Monoclinic La2Pt2Ga3Ge3 from first principles

This crystal was modelled from LaNiGa3 (I4mm) by replacing Ni by Pt, then replacing 50% of the Ga by Ge in an ordered pattern.

How was it computed?
Structure relaxed by r2SCAN in the program VASP. Relaxed separately: the machine-learned potential SevenNet-l3i5.

Computing times, on virtual CPUs of a shared Intel Xeon server
Method | k-points | One run
r2SCAN (VASP) | 6×6×5 | not given
r2SCAN (GPAW) | 6×6×5 | 8 min on 8 CPUs
MS0 (VASP) | 6×6×5 | not given
SevenNet-l3i5 | n/a | under 1 s on 1 CPU
One run is the wall time to compute the 10-atom cell from scratch, at fixed geometry with those k-points, plus any analysis of its bands, orbitals and charges, which differs between methods.

The density of states is a broadened average over interpolated bands, and can be 20% or more from the value at the Fermi level itself.

Where are the atoms?
data_La2Pt2Ga3Ge3
_symmetry_space_group_name_H-M 'C2'
_symmetry_Int_Tables_number 5
_cell_length_a 6.295
_cell_length_b 10.132
_cell_length_c 6.298
_cell_angle_alpha 90
_cell_angle_beta 90.38
_cell_angle_gamma 90
loop_
_atom_site_label
_atom_site_fract_x
_atom_site_fract_y
_atom_site_fract_z
Pt1 0.2519 0.891 0.2473
Ga1 0.2471 0.1486 0.7462
Ge1 0 0.0029 0
Ge2 0 0.5029 0.5
Ge3 0 0.5048 0
Ga2 0 0.0008 0.5
La1 0.2507 0.2448 0.25

What does the calculation predict?
Property | r2SCAN | SevenNet-l3i5
Formation energy (eV/atom) | −0.891 | −0.815
Volume per atom (Å³) | 20.08 | 20.71
Bulk modulus (GPa) | n/a | 94
Density of states within 0.4 eV of E_F (states/eV per atom) | 0.28 | n/a

It has no band gap in r2SCAN.

What is known of its stability?
At 0 K, SevenNet-l3i5 finds no imaginary vibration in a supercell of 80 atoms. Its r2SCAN energy of mixing from LaPtGa3 and LaPtGe3 in the I4mm structure is −24 meV/atom.